Relaxed structures: MoReS2Te2

In MoReS2Te2, every Re atom was replaced by Ti, Ta or W. Each began in the structure of MoReS2Te2, and the atoms and the lattice relaxed within its symmetry.

MoTiS2Te2 (P-6m2), spin-polarized, relaxed in rev-vdW-DF2 (VASP):
{"group": "P-6m2", "cell": {"a": 3.435, "c": 12.703}, "sites": [["Mo", "1e", "2/3", "1/3", 0], ["S", "2i", "2/3", "1/3", 0.384], ["Te", "2h", "1/3", "2/3", 0.1463], ["Ti", "1d", "1/3", "2/3", 0.5]]}

MoTaS2Te2 (P-6m2), relaxed in rev-vdW-DF2 (VASP):
{"group": "P-6m2", "cell": {"a": 3.4, "c": 13.158}, "sites": [["Mo", "1e", "2/3", "1/3", 0], ["S", "2i", "2/3", "1/3", 0.3828], ["Ta", "1d", "1/3", "2/3", 0.5], ["Te", "2h", "1/3", "2/3", 0.1431]]}

MoWS2Te2 (P-6m2), relaxed in rev-vdW-DF2 (VASP):
{"group": "P-6m2", "cell": {"a": 3.335, "c": 13.3}, "sites": [["Mo", "1e", "2/3", "1/3", 0], ["S", "2i", "2/3", "1/3", 0.3855], ["Te", "2h", "1/3", "2/3", 0.1426], ["W", "1d", "1/3", "2/3", 0.5]]}
